Crystal record: Ge2S3 (C2/m)

Ge2S3 was modelled from Sn2Se3 (R-3m) by replacing Se by S, then replacing Sn by Ge.

How was it computed?
We optimised the atoms and lattice with plane-wave r2SCAN+rVV10 in our DFT code, keeping the symmetry. For comparison we relaxed it with rVV10 (our DFT code) and optB86b-vdW (VASP).

Computing times, on virtual CPUs of a shared AMD EPYC server
Method | k-points | One run
r2SCAN+rVV10 (our DFT code) | 11×11×4 | 56 s on 1 CPU
r2SCAN+rVV10 (VASP) | 11×11×4 | not given
rVV10 (our DFT code) | 11×11×4 | 36 s on 1 CPU
optB86b-vdW (VASP) | 11×11×4 | not given
TM (VASP) | 11×11×4 | not given
SCAN (VASP) | 11×11×4 | not given
HSE06 (our DFT code) | 6×6×2 | 42 s on 1 CPU
One run is the wall time to compute the 5-atom cell from scratch, at fixed geometry with those k-points, plus any analysis of its bands, orbitals and charges, which differs between methods.

To within 0.02 Å, the relaxed crystal has the higher symmetry R-3m. In a test of crystals so near a higher symmetry, about one in twenty had stopped over 1 meV per atom short of its minimum. The formation energy's elemental references include the S8 molecule. The density of states is a broadened average over interpolated bands, and can be 20% or more from the value at the Fermi level itself.

Where are the atoms?
The crystal is monoclinic (C2/m). Its primitive cell in extended XYZ format, in Å:
5
Lattice="-1.7767 -3.0774 0 3.5531 0.0002 0.0017 -1.7695 1.0216 8.7926" pbc="T T T"
S 0 0 0
S 0.006 -0.004 5.904
S 0 -2.052 2.891
Ge 1.777 -1.026 1.6
Ge -1.77 -1.029 7.194

What is known of its stability?
At 0 K, r2SCAN+rVV10 finds no imaginary vibration at the zone centre.

What does the calculation predict?
Formation energy (eV/atom): r2SCAN+rVV10 gives −0.324, rVV10 gives −0.334, optB86b-vdW gives −0.392
Volume per atom (Å³): r2SCAN+rVV10 gives 19.23, rVV10 gives 20.21, optB86b-vdW gives 19.49
Bulk modulus (GPa): rVV10 gives 42
Density of states at E_F (states/eV per atom): r2SCAN+rVV10 gives 0.30, rVV10 gives 0.43, optB86b-vdW gives 0.37
Shear modulus (GPa): rVV10 gives 14
Highest phonon at Γ (cm⁻¹): r2SCAN+rVV10 gives 354

It has no band gap in r2SCAN+rVV10, and the states at the Fermi level are mainly S p and Ge s.